Relaxed structures: Lu4ScIn5

In Lu4ScIn5, every In atom was replaced by Al, Ga, Cd or Tl. Each began in the structure of Lu4ScIn5, and the atoms and the lattice relaxed within its symmetry.

Lu4ScIn5 (P4/mmm), relaxed in r2SCAN (VASP):
{"group": "P4/mmm", "cell": {"a": 3.345, "c": 21.656}, "sites": [["In", "1d", 0.5, 0.5, 0.5], ["In", "2h", 0.5, 0.5, 0.0948], ["In", "2h", 0.5, 0.5, 0.297], ["Lu", "2g", 0, 0, 0.1956], ["Lu", "2g", 0, 0, 0.3981], ["Sc", "1a", 0, 0, 0]]}

Lu4ScIn5 (P4/mmm), relaxed in PBEsol (VASP):
{"group": "P4/mmm", "cell": {"a": 3.307, "c": 21.394}, "sites": [["In", "1d", 0.5, 0.5, 0.5], ["In", "2h", 0.5, 0.5, 0.0947], ["In", "2h", 0.5, 0.5, 0.2973], ["Lu", "2g", 0, 0, 0.1959], ["Lu", "2g", 0, 0, 0.3986], ["Sc", "1a", 0, 0, 0]]}

Lu4ScAl5 (P4/mmm), relaxed in PBEsol (VASP):
{"group": "P4/mmm", "cell": {"a": 3.445, "c": 17.248}, "sites": [["Al", "1d", 0.5, 0.5, 0.5], ["Al", "2h", 0.5, 0.5, 0.092], ["Al", "2h", 0.5, 0.5, 0.2964], ["Lu", "2g", 0, 0, 0.1951], ["Lu", "2g", 0, 0, 0.3981], ["Sc", "1a", 0, 0, 0]]}

Lu4ScGa5 (P4/mmm), relaxed in PBEsol (VASP):
{"group": "P4/mmm", "cell": {"a": 3.409, "c": 17.094}, "sites": [["Ga", "1d", 0.5, 0.5, 0.5], ["Ga", "2h", 0.5, 0.5, 0.0919], ["Ga", "2h", 0.5, 0.5, 0.2957], ["Lu", "2g", 0, 0, 0.1945], ["Lu", "2g", 0, 0, 0.3979], ["Sc", "1a", 0, 0, 0]]}

Lu4ScCd5 (P4/mmm), relaxed in PBEsol (VASP):
{"group": "P4/mmm", "cell": {"a": 3.584, "c": 17.969}, "sites": [["Cd", "1d", 0.5, 0.5, 0.5], ["Cd", "2h", 0.5, 0.5, 0.0923], ["Cd", "2h", 0.5, 0.5, 0.297], ["Lu", "2g", 0, 0, 0.1954], ["Lu", "2g", 0, 0, 0.3986], ["Sc", "1a", 0, 0, 0]]}

Lu4ScTl5 (P4/mmm), relaxed in PBEsol (VASP):
{"group": "P4/mmm", "cell": {"a": 3.418, "c": 20.724}, "sites": [["Lu", "2g", 0, 0, 0.1957], ["Lu", "2g", 0, 0, 0.3985], ["Sc", "1a", 0, 0, 0], ["Tl", "1d", 0.5, 0.5, 0.5], ["Tl", "2h", 0.5, 0.5, 0.0946], ["Tl", "2h", 0.5, 0.5, 0.2971]]}

Lu4ScAl5 (P4/mmm), held on the lattice of Lu4ScIn5, relaxed in r2SCAN (VASP):
{"group": "P4/mmm", "cell": {"a": 3.345, "c": 21.655}, "sites": [["Al", "1d", 0.5, 0.5, 0.5], ["Al", "2h", 0.5, 0.5, 0.0946], ["Al", "2h", 0.5, 0.5, 0.2968], ["Lu", "2g", 0, 0, 0.1955], ["Lu", "2g", 0, 0, 0.3978], ["Sc", "1a", 0, 0, 0]]}

Lu4ScAl5 (P4/mmm), held on the lattice of Lu4ScIn5, relaxed in PBEsol (VASP):
{"group": "P4/mmm", "cell": {"a": 3.308, "c": 21.392}, "sites": [["Al", "1d", 0.5, 0.5, 0.5], ["Al", "2h", 0.5, 0.5, 0.0947], ["Al", "2h", 0.5, 0.5, 0.2972], ["Lu", "2g", 0, 0, 0.196], ["Lu", "2g", 0, 0, 0.3985], ["Sc", "1a", 0, 0, 0]]}
